Relaxed structures: InAlO3

Hydrostatic pressure was applied to InAlO3. The atoms and the lattice relaxed at each pressure.

InAlO3 (Pm-3m), at 3 GPa, relaxed in PBE (Quantum ESPRESSO):
{"group": "Pm-3m", "cell": {"a": 3.692}, "sites": [["Al", "1a", 0, 0, 0], ["In", "1b", 0.5, 0.5, 0.5], ["O", "3d", 0, 0, 0.5]]}

InAlO3 (Pm-3m), at 6 GPa, relaxed in PBE (Quantum ESPRESSO):
{"group": "Pm-3m", "cell": {"a": 3.674}, "sites": [["Al", "1a", 0, 0, 0], ["In", "1b", 0.5, 0.5, 0.5], ["O", "3d", 0, 0, 0.5]]}

InAlO3 (Pm-3m), at 9 GPa, relaxed in PBE (Quantum ESPRESSO):
{"group": "Pm-3m", "cell": {"a": 3.656}, "sites": [["Al", "1a", 0, 0, 0], ["In", "1b", 0.5, 0.5, 0.5], ["O", "3d", 0, 0, 0.5]]}
